Tetragonal Sr2PdAg3Sb4 from first principles

The starting structure is a calculated one from the Alexandria database (agm004530482).

How was it computed?
Our DFT code relaxed the cell in r2SCAN, with our DFT code's soft PAW datasets, plane waves to 500 eV, Gaussian smearing of 0.1 eV. A copy was also relaxed with the machine-learned potential PET-MAD-S 1.6, the hybrid HSE06 (our DFT code) and the hybrid HSE12 (our DFT code).

Computing times, on virtual CPUs of a shared AMD EPYC server
Method | k-points | One run
r2SCAN (our DFT code) | 7×7×3 | 89 s on 1 CPU
r2SCAN (VASP) | 7×7×3 | not given
r2SCAN+SOC (our DFT code) | 7×7×3 | 86 s on 2 CPUs
HSE06 (our DFT code) | 7×7×3 | 54 s on 8 CPUs
HSE12 (our DFT code) | 7×7×3 | 3 min on 8 CPUs
PET-MAD-S 1.6 | n/a | under 1 s on 1 CPU
One run is the wall time to compute the 10-atom cell from scratch, at fixed geometry with those k-points, plus any analysis of its bands, orbitals and charges, which differs between methods.

HSE06 tends to make a metal's bands too wide and its moments too large, so a GGA is often nearer to measurement. HSE12 tends to make a metal's bands too wide and its moments too large, so a GGA is often nearer to measurement. HSE12 is a refit of the screened hybrid HSE06, with more exact exchange. The density of states is a broadened average over interpolated bands, and can be 20% or more from the value at the Fermi level itself.

What does the calculation predict?
Property | Method and value
Formation energy (eV/atom) | r2SCAN gives −0.539, PET-MAD-S 1.6 gives −0.522, HSE06 gives −0.567
Bulk modulus (GPa) | HSE06 gives 60
Density of states within 0.4 eV of E_F (states/eV per atom) | r2SCAN gives 0.35, HSE06 gives 0.29, HSE12 gives 0.27

What is known of its stability?
At 0 K, PBEsol in our DFT code finds a vibration that is very soft or unstable, though HSE06 finds no imaginary vibration at the zone centre.

Where are the atoms?
The crystal is tetragonal (P-4m2). Its primitive cell in fractional coordinates:
a, b, c = 4.689, 4.689, 11.605 Å; α, β, γ = 90°, 90°, 90°
Sr 0 0.5 0.231
Sr 0.5 0 0.769
Pd 0 0 0
Ag 0.5 0.5 0
Ag 0 0.5 0.6424
Ag 0.5 0 0.3576
Sb 0.5 0.5 0.5
Sb 0 0 0.5
Sb 0 0.5 0.8737
Sb 0.5 0 0.1263